Tetragonal K2Na4MnCl8 from first principles

K2Na4MnCl8 was derived from Na6MnCl8 (Fm-3m) by replacing 33.3% of the Na by K in an ordered pattern.

Method
Structure relaxed by PBEsol in a DFT program. Also run on that structure: the hybrid HSE06. Relaxed separately: the machine-learned potential PET-OMat-S.

Computing times, on virtual CPUs of a shared Intel Xeon (Granite Rapids) server
Method | k-points | One run
PBEsol | 4×4×4 | 1.7 min on 2 CPUs
HSE06 | 2×2×2 | 3.5 min on 2 CPUs
PET-OMat-S | n/a | under 1 s on 1 CPU
One run is the wall time to compute the 15-atom cell from scratch, at fixed geometry with those k-points, plus any analysis of its bands, orbitals and charges, which differs between methods.

The formation energy's elemental references include antiferromagnetic fcc Mn. The spins were started parallel, and another order may lie lower.

Structure
data_K2Na4MnCl8
_symmetry_space_group_name_H-M 'I4/mmm'
_symmetry_Int_Tables_number 139
_cell_length_a 8.22
_cell_length_b 8.22
_cell_length_c 11.664
_cell_angle_alpha 90
_cell_angle_beta 90
_cell_angle_gamma 90
loop_
_atom_site_label
_atom_site_fract_x
_atom_site_fract_y
_atom_site_fract_z
Na1 0.25 0.25 0.25
K1 0 0.5 0
Cl1 0 0.5 0.25
Cl2 0.216 0.216 0
Cl3 0 0 0.2216
Mn1 0 0 0

Properties
Property | Method and value
Band gap (eV) | PBEsol gives 2.36, HSE06 gives 4.87
Formation energy (eV/atom) | PBEsol gives −1.707, PET-OMat-S gives −1.836
Spin moment per atom (μB) | PBEsol gives 0.33, HSE06 gives 0.33
Volume per atom (Å³) | PBEsol gives 26.27, PET-OMat-S gives 27.70
Bulk modulus (GPa) | PBEsol gives 20, PET-OMat-S gives 19
Shear modulus (GPa) | PBEsol gives 10, PET-OMat-S gives 12

In PBEsol the valence edge is mainly Mn d and Cl p; the conduction edge is mainly Mn d.

Stability
At 0 K, PBEsol finds no imaginary vibration at the zone centre. Its PBEsol energy of mixing from Na6MnCl8 and K6MnCl8 in the Fm-3m structure is +33 meV/atom.